Relaxed structures: NbN

In NbN, every Nb atom was replaced by Zr, Ta or W. Each began in the structure of NbN, and the atoms and the lattice relaxed within its symmetry.

NbN (P63/mmc), relaxed in PBE (VASP):
{"group": "P6_3/mmc", "cell": {"a": 3.001, "c": 5.61}, "sites": [["N", "2a", 0, 0, 0], ["Nb", "2c", "1/3", "2/3", 0.25]]}

WN (P63/mmc), relaxed in r2SCAN (our DFT code):
{"group": "P6_3/mmc", "cell": {"a": 2.865, "c": 5.732}, "sites": [["N", "2a", 0, 0, 0], ["W", "2c", "1/3", "2/3", 0.25]]}

WN (P63/mmc), relaxed in LDA (SIESTA):
{"group": "P6_3/mmc", "cell": {"a": 2.863, "c": 5.609}, "sites": [["N", "2a", 0, 0, 0], ["W", "2c", "1/3", "2/3", 0.25]]}

ZrN (P63/mmc), held on the lattice of NbN, relaxed in PBEsol (our DFT code):
{"group": "P6_3/mmc", "cell": {"a": 2.959, "c": 5.506}, "sites": [["N", "2a", 0, 0, 0], ["Zr", "2c", "1/3", "2/3", 0.25]]}

ZrN (P63/mmc), held on the lattice of NbN, relaxed in PBE (VASP):
{"group": "P6_3/mmc", "cell": {"a": 3.001, "c": 5.61}, "sites": [["N", "2a", 0, 0, 0], ["Zr", "2c", "1/3", "2/3", 0.25]]}
